Crystal record: Sn8Ge7C (F-43m)

Sn8Ge7C was derived from SiC (F-43m) by replacing 87.5% of the C by Ge in an ordered pattern, then replacing Si by Sn.

We optimised the atoms and lattice with plane-wave PBEsol in GPAW, keeping the symmetry. We then ran r2SCAN (VASP) on the result. For comparison we relaxed it with the machine-learned potential PET-OMat-S.

Computing times, on virtual CPUs of a shared server
Method | k-points | One run
PBEsol (GPAW) | 6×6×6 | 3.7 min on 8 CPUs
r2SCAN (VASP) | 6×6×6 | not given
PET-OMat-S | n/a | under 1 s on 1 CPU
One run is the wall time to compute the 16-atom cell from scratch, at fixed geometry with those k-points, plus any analysis of its bands, orbitals and charges, which differs between methods.

The density of states is a broadened average over interpolated bands, and can be 20% or more from the value at the Fermi level itself. The formation energy's elemental references include diamond-cubic C.

The crystal is cubic (F-43m). Its primitive cell in extended XYZ format, in Å:
16
Lattice="-4.227 -4.227 5.9779 0 -8.454 0 4.227 -4.227 5.9779" pbc="T T T"
Ge 0 0 0
Ge 2.093 -2.134 2.989
Ge 0 -4.227 0.029
Ge 2.093 -6.32 2.989
Ge -2.093 -2.134 2.989
Ge 0 -4.227 5.949
Ge -2.093 -6.32 2.989
C 0 -8.454 5.978
Sn 0 -6.556 4.636
Sn 1.898 -8.454 7.32
Sn 0 -10.352 4.636
Sn 2.098 -12.681 7.483
Sn -1.898 -8.454 7.32
Sn 0 -10.583 10.45
Sn -2.098 -12.681 7.483
Sn 0 -14.779 10.45

At 0 K, local-orbital PBEsol in the program CP2K finds no imaginary vibration at the zone centre. In PBEsol it is unstable against its elements.

Property | PBEsol | PET-OMat-S | r2SCAN
Formation energy (eV/atom) | 0.203 | 0.201 | n/a
Volume per atom (Å³) | 26.70 | 28.12 | n/a
Bulk modulus (GPa) | n/a | 49 | n/a
Density of states within 0.4 eV of E_F (states/eV per atom) | 0.16 | n/a | 0.12

It has no band gap in PBEsol, and the states at the Fermi level are mainly Sn p and Ge p.